Relaxed structures: PdSeO3

In PdSeO3, a fraction x of the Pd atoms was replaced by Pt. Every composition used one cell of 10 atoms with 2 of these sites, and the atoms and the lattice relaxed.

PdSeO3 (P21/m), relaxed in r2SCAN+rVV10 (VASP):
{"group": "P2_1/m", "cell": {"a": 3.864, "b": 6.418, "c": 6.05, "beta": 95.69}, "sites": [["O", "2e", 0.2927, 0.75, 0.9412], ["O", "4f", 0.2908, 0.04, 0.2928], ["Pd", "2a", 0, 0, 0], ["Se", "2e", 0.4416, 0.75, 0.6661]]}

PdSeO3 (P21/m), relaxed in LDA (SIESTA):
{"group": "P2_1/m", "cell": {"a": 3.637, "b": 6.174, "c": 6.085, "beta": 97.95}, "sites": [["O", "2e", 0.3154, 0.75, 0.9451], ["O", "4f", 0.2704, 0.0292, 0.3063], ["Pd", "2a", 0, 0, 0], ["Se", "2e", 0.4156, 0.75, 0.6442]]}

PdPtSe2O6 (P-1), relaxed in rev-vdW-DF2 (VASP):
{"group": "P-1", "cell": {"a": 3.975, "b": 5.807, "c": 6.579, "alpha": 89.86, "beta": 89.69, "gamma": 86.9}, "sites": [["O", "2i", 0.2749, 0.7013, 0.5428], ["O", "2i", 0.2794, 0.7017, 0.958], ["O", "2i", 0.2807, 0.0546, 0.2503], ["Pd", "1a", 0, 0, 0], ["Pt", "1b", 0, 0, 0.5], ["Se", "2i", 0.4623, 0.3445, 0.2498]]}

PtSeO3 (P21/m), relaxed in rev-vdW-DF2 (VASP):
{"group": "P2_1/m", "cell": {"a": 4.153, "b": 6.792, "c": 5.26, "beta": 91.66}, "sites": [["O", "2e", 0.2603, 0.25, 0.0527], ["O", "4f", 0.2658, 0.5477, 0.6924], ["Pt", "2a", 0, 0, 0], ["Se", "2e", 0.4967, 0.25, 0.3655]]}
